Ga3Te4 (Fd-3m)

The starting structure is that of In3S4 (Fd-3m), with In replaced by Ga and S replaced by Te.

We optimised the atoms and lattice with plane-wave r2SCAN in VASP, keeping the symmetry. For comparison we relaxed it with PBE (GPAW) and the machine-learned potential PET-MAD-S 1.6.

Computing times, on virtual CPUs of a shared server
Method | k-points | One run
r2SCAN (VASP) | 5×5×5 | not given
r2SCAN (GPAW) | 5×5×5 | 10 min on 8 CPUs
PBE (GPAW) | 5×5×5 | 94 s on 2 CPUs
SCAN (VASP) | 5×5×5 | not given
PET-MAD-S 1.6 | n/a | 3.4 s on 1 CPU
One run is the wall time to compute the 14-atom cell from scratch, at fixed geometry with those k-points, plus any analysis of its bands, orbitals and charges, which differs between methods.

The density of states is a broadened average over interpolated bands, and can be 20% or more from the value at the Fermi level itself.

The crystal is cubic (Fd-3m). Its primitive cell in extended XYZ format, in Å:
14
Lattice="0 5.8645 5.8645 5.8645 0 5.8645 5.8645 5.8645 0" pbc="T T T"
Ga 2.932 2.932 2.932
Ga 7.331 4.398 4.398
Ga 4.398 4.398 7.331
Ga 7.331 7.331 7.331
Ga 0 0 0
Ga 4.398 7.331 4.398
Te 10.187 7.407 7.407
Te 7.407 10.187 7.407
Te 10.187 10.187 10.187
Te 7.254 7.254 4.475
Te 7.407 7.407 10.187
Te 7.254 4.475 7.254
Te 4.475 4.475 4.475
Te 4.475 7.254 7.254

Formation energy (eV/atom): r2SCAN gives −0.216, PBE gives −0.188, PET-MAD-S 1.6 gives −0.241
Bulk modulus (GPa): PBE gives 43, PET-MAD-S 1.6 gives 46
Density of states within 0.4 eV of E_F (states/eV per atom): r2SCAN gives 0.28, PBE gives 0.33
Shear modulus (GPa): PBE gives 11, PET-MAD-S 1.6 gives 13

At 0 K, PBE finds no imaginary vibration at the zone centre, though PET-MAD-S 1.6 finds a vibration that is very soft or unstable.